Relaxed structures: YTiPt6

In YTiPt6, every Ti atom was replaced by Zr or Hf. Each began in the structure of YTiPt6, and the atoms and the lattice relaxed within its symmetry.

YTiPt6 (P4/mmm), relaxed in HISS:
{"group": "P4/mmm", "cell": {"a": 3.984, "c": 7.978}, "sites": [["Pt", "1c", 0.5, 0.5, 0], ["Pt", "1d", 0.5, 0.5, 0.5], ["Pt", "4i", 0, 0.5, 0.2668], ["Ti", "1b", 0, 0, 0.5], ["Y", "1a", 0, 0, 0]]}

YZrPt6 (P4/mmm), relaxed in PBEsol:
{"group": "P4/mmm", "cell": {"a": 4.031, "c": 8.051}, "sites": [["Pt", "1c", 0.5, 0.5, 0], ["Pt", "1d", 0.5, 0.5, 0.5], ["Pt", "4i", 0, 0.5, 0.258], ["Y", "1a", 0, 0, 0], ["Zr", "1b", 0, 0, 0.5]]}

YZrPt6 (P4/mmm), relaxed in HSE06:
{"group": "P4/mmm", "cell": {"a": 4.048, "c": 8.084}, "sites": [["Pt", "1c", 0.5, 0.5, 0], ["Pt", "1d", 0.5, 0.5, 0.5], ["Pt", "4i", 0, 0.5, 0.2586], ["Y", "1a", 0, 0, 0], ["Zr", "1b", 0, 0, 0.5]]}

YZrPt6 (P4/mmm), relaxed in HISS:
{"group": "P4/mmm", "cell": {"a": 4.039, "c": 8.067}, "sites": [["Pt", "1c", 0.5, 0.5, 0], ["Pt", "1d", 0.5, 0.5, 0.5], ["Pt", "4i", 0, 0.5, 0.2587], ["Y", "1a", 0, 0, 0], ["Zr", "1b", 0, 0, 0.5]]}

YHfPt6 (P4/mmm), relaxed in PBEsol:
{"group": "P4/mmm", "cell": {"a": 4.026, "c": 8.034}, "sites": [["Hf", "1b", 0, 0, 0.5], ["Pt", "1c", 0.5, 0.5, 0], ["Pt", "1d", 0.5, 0.5, 0.5], ["Pt", "4i", 0, 0.5, 0.2588], ["Y", "1a", 0, 0, 0]]}

YHfPt6 (P4/mmm), relaxed in HSE06:
{"group": "P4/mmm", "cell": {"a": 4.042, "c": 8.079}, "sites": [["Hf", "1b", 0, 0, 0.5], ["Pt", "1c", 0.5, 0.5, 0], ["Pt", "1d", 0.5, 0.5, 0.5], ["Pt", "4i", 0, 0.5, 0.2594], ["Y", "1a", 0, 0, 0]]}

YHfPt6 (P4/mmm), relaxed in HISS:
{"group": "P4/mmm", "cell": {"a": 4.033, "c": 8.061}, "sites": [["Hf", "1b", 0, 0, 0.5], ["Pt", "1c", 0.5, 0.5, 0], ["Pt", "1d", 0.5, 0.5, 0.5], ["Pt", "4i", 0, 0.5, 0.2595], ["Y", "1a", 0, 0, 0]]}
